Computed properties of W2TeS6O3 (Cmmm)

W2TeS6O3 was built from W2MoO9 (Cmmm; itself made from WO3 by substitution) by replacing 66.7% of the O by S in an ordered pattern, then replacing Mo by Te.

How was it computed?
We optimised the atoms and lattice with plane-wave PBEsol in VASP, keeping the symmetry. We then ran r2SCAN (VASP) on the result. For comparison we relaxed it with the machine-learned potential PET-OMat-S.

Computing times, on virtual CPUs of a shared server
Method | k-points | One run
PBEsol (VASP) | 4×4×9 | 2.1 min on 4 CPUs
r2SCAN (VASP) | 4×4×9 | 6.2 min on 4 CPUs
HSE06 (VASP) | 2×2×5 | 9.6 min on 8 CPUs
PET-OMat-S | n/a | under 1 s on 1 CPU
One run is the wall time to compute the 12-atom cell from scratch, at fixed geometry with those k-points, plus any analysis of its bands, orbitals and charges, which differs between methods.

A machine-learned potential finds that this structure, once disturbed, distorts and gains at least 136 meV per atom. The density of states is a broadened average over interpolated bands, and can be 20% or more from the value at the Fermi level itself. The formation energy's elemental references include the S8 molecule.

Where are the atoms?
Orthorhombic, Cmmm (No. 65), with a = 9.196 Å, b = 15.284 Å, c = 3.831 Å
S 8p (0.272, 0.0960, 0), 4i (0, 0.2349, 0)
O 2c (0, 1/2, 1/2), 4f (1/4, 1/4, 1/2)
Te 2b (0, 1/2, 0)
W 4e (1/4, 1/4, 0)

What does the calculation predict?
Property | Method and value
Formation energy (eV/atom) | PBEsol gives −0.457
Volume per atom (Å³) | PBEsol gives 22.44, PET-OMat-S gives 23.40
Bulk modulus (GPa) | PET-OMat-S gives 72
Density of states within 0.4 eV of E_F (states/eV per atom) | PBEsol gives 0.46, r2SCAN gives 0.42

It has no band gap in PBEsol, and the states at the Fermi level are mainly S p.

What is known of its stability?
At 0 K, PET-OMat-S finds it unstable, with imaginary vibration at the zone centre (down to 111i cm⁻¹).